Relaxed structures: Pb4SSe2Te

Biaxial strain was applied to Pb4SSe2Te in the (001) plane. Positive strain is tensile. Indices refer to the conventional cell of the ordered crystal (Pm). On the tetragonal axes of the simpler crystal in which S and Te aren't told apart, (001) is of the type {001}. The atoms and the rest of the lattice relaxed, so that the only stress is the imposed one.

Pb4SSe2Te (Pmm2), -1.5% biaxial strain in the (001) plane, relaxed in rev-vdW-DF2 (VASP):
{"group": "Pm", "cell": {"a": 4.36, "b": 4.33, "c": 12.483, "beta": 90.1}, "sites": [["Pb", "1a", 0.2497, 0, 0.8607], ["Pb", "1a", 0.2527, 0, 0.3867], ["Pb", "1b", 0.7496, 0.5, 0.1156], ["Pb", "1b", 0.7611, 0.5, 0.621], ["S", "1a", 0.2407, 0, 0.629], ["Se", "1b", 0.7472, 0.5, 0.8739], ["Se", "1b", 0.7502, 0.5, 0.3814], ["Te", "1a", 0.2488, 0, 0.1318]]}

Pb4SSe2Te (Pmm2), -3% biaxial strain in the (001) plane, relaxed in rev-vdW-DF2 (VASP):
{"group": "Pm", "cell": {"a": 4.294, "b": 4.264, "c": 12.717, "beta": 90.01}, "sites": [["Pb", "1a", 0.2498, 0, 0.1444], ["Pb", "1a", 0.2505, 0, 0.6124], ["Pb", "1b", 0.7497, 0.5, 0.8969], ["Pb", "1b", 0.7501, 0.5, 0.3811], ["S", "1a", 0.2501, 0, 0.3675], ["Se", "1b", 0.7496, 0.5, 0.128], ["Se", "1b", 0.7505, 0.5, 0.6115], ["Te", "1a", 0.2498, 0, 0.8581]]}

Pb4SSe2Te (Pmm2), -4.5% biaxial strain in the (001) plane, relaxed in rev-vdW-DF2 (VASP):
{"group": "Pm", "cell": {"a": 4.228, "b": 4.198, "c": 13.429, "beta": 90.06}, "sites": [["Pb", "1a", 0.2494, 0, 0.1605], ["Pb", "1a", 0.2507, 0, 0.6107], ["Pb", "1b", 0.75, 0.5, 0.9135], ["Pb", "1b", 0.75, 0.5, 0.3793], ["S", "1a", 0.2498, 0, 0.3672], ["Se", "1b", 0.7492, 0.5, 0.1331], ["Se", "1b", 0.7507, 0.5, 0.5939], ["Te", "1a", 0.2502, 0, 0.8419]]}

Pb4SSe2Te (Pmm2), -4.5% biaxial strain in the (001) plane, other dimensions held, relaxed in rev-vdW-DF2 (VASP):
{"group": "Pm", "cell": {"a": 4.228, "b": 4.198, "c": 12.415, "beta": 90.03}, "sites": [["Pb", "1a", 0.2496, 0, 0.3886], ["Pb", "1a", 0.2505, 0, 0.862], ["Pb", "1b", 0.7493, 0.5, 0.6201], ["Pb", "1b", 0.75, 0.5, 0.1118], ["S", "1a", 0.2503, 0, 0.6299], ["Se", "1b", 0.7497, 0.5, 0.3797], ["Se", "1b", 0.7504, 0.5, 0.8724], ["Te", "1a", 0.2501, 0, 0.1354]]}
